Relaxed structures: Co3NiGeSi3

In Co3NiGeSi3, every Ni atom was replaced by Ru, Pd, Ir or Pt. Each began in the structure of Co3NiGeSi3, and the atoms and the lattice relaxed within its symmetry.

Co3NiGeSi3 (R3), relaxed in r2SCAN+rVV10:
{"group": "R3", "cell": {"a": 6.258, "c": 7.739}, "sites": [["Co", "9b", 0.0916, 0.6885, 0.5511], ["Ge", "3a", 0, 0, 0.6573], ["Ni", "3a", 0, 0, 0.3502], ["Si", "9b", 0.0407, 0.2679, 0.113]]}

Co3NiGeSi3 (R3), relaxed in HSE06:
{"group": "R3", "cell": {"a": 6.252, "c": 7.713}, "sites": [["Co", "9b", 0.0893, 0.6846, 0.5505], ["Ge", "3a", 0, 0, 0.6583], ["Ni", "3a", 0, 0, 0.3519], ["Si", "9b", 0.042, 0.2688, 0.1128]]}

Co3RuGeSi3 (R3), spin-polarized, relaxed in r2SCAN:
{"group": "R3", "cell": {"a": 6.359, "c": 7.966}, "sites": [["Co", "9b", 0.1014, 0.6849, 0.5492], ["Ge", "3a", 0, 0, 0.6624], ["Ru", "3a", 0, 0, 0.3591], ["Si", "9b", 0.0407, 0.2613, 0.1103]]}

Co3RuGeSi3 (R3), spin-polarized, relaxed in r2SCAN+rVV10:
{"group": "R3", "cell": {"a": 6.344, "c": 7.95}, "sites": [["Co", "9b", 0.1018, 0.6858, 0.5493], ["Ge", "3a", 0, 0, 0.6623], ["Ru", "3a", 0, 0, 0.3588], ["Si", "9b", 0.0403, 0.2613, 0.1103]]}

Co3RuGeSi3 (R3), spin-polarized, relaxed in HSE06 (doubtful):
{"group": "R3", "cell": {"a": 6.42, "c": 7.945}, "sites": [["Co", "9b", 0.0932, 0.6808, 0.5484], ["Ge", "3a", 0, 0, 0.6624], ["Ru", "3a", 0, 0, 0.3603], ["Si", "9b", 0.0407, 0.2648, 0.1107]]}

Co3PdGeSi3 (R3), relaxed in HSE06:
{"group": "R3", "cell": {"a": 6.362, "c": 7.958}, "sites": [["Co", "9b", 0.0893, 0.6815, 0.5511], ["Ge", "3a", 0, 0, 0.6693], ["Pd", "3a", 0, 0, 0.3595], ["Si", "9b", 0.0337, 0.26, 0.106]]}

Co3IrGeSi3 (R3), relaxed in r2SCAN+rVV10:
{"group": "R3", "cell": {"a": 6.364, "c": 7.906}, "sites": [["Co", "9b", 0.0996, 0.6926, 0.5521], ["Ge", "3a", 0, 0, 0.6672], ["Ir", "3a", 0, 0, 0.3543], ["Si", "9b", 0.0347, 0.2607, 0.1074]]}

Co3IrGeSi3 (R3), relaxed in HSE06:
{"group": "R3", "cell": {"a": 6.357, "c": 7.881}, "sites": [["Co", "9b", 0.0973, 0.6876, 0.5516], ["Ge", "3a", 0, 0, 0.6686], ["Ir", "3a", 0, 0, 0.3565], ["Si", "9b", 0.0353, 0.2603, 0.1067]]}

Co3PtGeSi3 (R3), relaxed in r2SCAN:
{"group": "R3", "cell": {"a": 6.395, "c": 8.011}, "sites": [["Co", "9b", 0.0963, 0.6936, 0.5541], ["Ge", "3a", 0, 0, 0.6702], ["Pt", "3a", 0, 0, 0.3526], ["Si", "9b", 0.0299, 0.2598, 0.105]]}

Co3PtGeSi3 (R3), relaxed in r2SCAN+rVV10:
{"group": "R3", "cell": {"a": 6.38, "c": 7.993}, "sites": [["Co", "9b", 0.0966, 0.6945, 0.5541], ["Ge", "3a", 0, 0, 0.67], ["Pt", "3a", 0, 0, 0.3522], ["Si", "9b", 0.0297, 0.26, 0.1051]]}

Co3PtGeSi3 (R3), relaxed in HSE06:
{"group": "R3", "cell": {"a": 6.373, "c": 7.975}, "sites": [["Co", "9b", 0.0919, 0.6869, 0.5531], ["Ge", "3a", 0, 0, 0.6723], ["Pt", "3a", 0, 0, 0.3573], ["Si", "9b", 0.0303, 0.2588, 0.1037]]}

Co3PtGeSi3 (R3), held on the lattice of Co3NiGeSi3, relaxed in r2SCAN:
{"group": "R3", "cell": {"a": 6.271, "c": 7.757}, "sites": [["Co", "9b", 0.0973, 0.6982, 0.5543], ["Ge", "3a", 0, 0, 0.67], ["Pt", "3a", 0, 0, 0.3507], ["Si", "9b", 0.0281, 0.2607, 0.1054]]}

Co3PtGeSi3 (R3), held on the lattice of Co3NiGeSi3, relaxed in PBEsol:
{"group": "R3", "cell": {"a": 6.271, "c": 7.756}, "sites": [["Co", "9b", 0.0969, 0.6982, 0.5542], ["Ge", "3a", 0, 0, 0.67], ["Pt", "3a", 0, 0, 0.3504], ["Si", "9b", 0.0285, 0.2614, 0.1056]]}

Co3PtGeSi3 (R3), held on the lattice of Co3NiGeSi3, relaxed in r2SCAN+rVV10:
{"group": "R3", "cell": {"a": 6.258, "c": 7.738}, "sites": [["Co", "9b", 0.0973, 0.6985, 0.5543], ["Ge", "3a", 0, 0, 0.67], ["Pt", "3a", 0, 0, 0.3506], ["Si", "9b", 0.028, 0.2608, 0.1055]]}

Co3PtGeSi3 (R3), held on the lattice of Co3NiGeSi3, relaxed in HSE06:
{"group": "R3", "cell": {"a": 6.253, "c": 7.713}, "sites": [["Co", "9b", 0.0958, 0.6966, 0.5543], ["Ge", "3a", 0, 0, 0.6714], ["Pt", "3a", 0, 0, 0.352], ["Si", "9b", 0.028, 0.2603, 0.1046]]}
